Ag3Pd3InSb (Imm2)

Ag3Pd3InSb was built from Au6InSb (I4/mmm) by replacing Au by Ag, then replacing 50% of the Ag by Pd in an ordered pattern.

How was it computed?
We optimised the atoms and lattice with plane-wave r2SCAN in our DFT code, keeping the symmetry. For comparison we relaxed it with the hybrid HSE06 (our DFT code), PBEsol (our DFT code) and the machine-learned potential PET-OMAD-S.

Computing times, on virtual CPUs of a shared AMD EPYC server
Method | k-points | One run
r2SCAN (our DFT code) | 7×7×7 | 2.3 min on 1 CPU
r2SCAN (VASP) | 7×7×7 | not given
PBEsol (our DFT code) | 7×7×7 | 67 s on 1 CPU
r2SCAN+SOC (our DFT code) | 7×7×7 | 6.8 min on 6 CPUs
MS-PBEl (VASP) | 7×7×7 | not given
HSE06 (our DFT code) | 6×6×6 | 91 s on 6 CPUs
PET-OMAD-S | n/a | 1.1 s on 1 CPU
One run is the wall time to compute the 8-atom cell from scratch, at fixed geometry with those k-points, plus any analysis of its bands, orbitals and charges, which differs between methods.

HSE06 tends to make a metal's bands too wide and its moments too large, so a GGA is often nearer to measurement. The density of states is a broadened average over interpolated bands, and can be 20% or more from the value at the Fermi level itself.

Where are the atoms?
The crystal is orthorhombic (Imm2). Its primitive cell in extended XYZ format, in Å:
8
Lattice="-4.787 0 0 0 4.7928 0 2.3935 -2.3964 -6.1174" pbc="T T T"
In 0 0 -0.035
Sb -2.393 2.396 -0.114
Ag -2.393 2.396 -3.086
Ag 0 0 -3.027
Ag -2.393 0 -4.469
Pd 0 2.396 -1.464
Pd 0 2.396 -4.663
Pd -2.393 0 -1.494

What does the calculation predict?
Method | Formation energy (eV/atom) | Volume per atom (Å³) | Density of states within 0.4 eV of E_F (states/eV per atom)
r2SCAN | −0.208 | 17.54 | 0.36
HSE06 | −0.320 | 17.66 | 0.30
PBEsol | −0.209 | 17.03 | 0.39
PET-OMAD-S | −0.205 | 16.97 | n/a

It has no band gap in r2SCAN. It has none in HSE06 either.

What is known of its stability?
At 0 K, PET-OMAD-S finds almost no stiffness against one strain.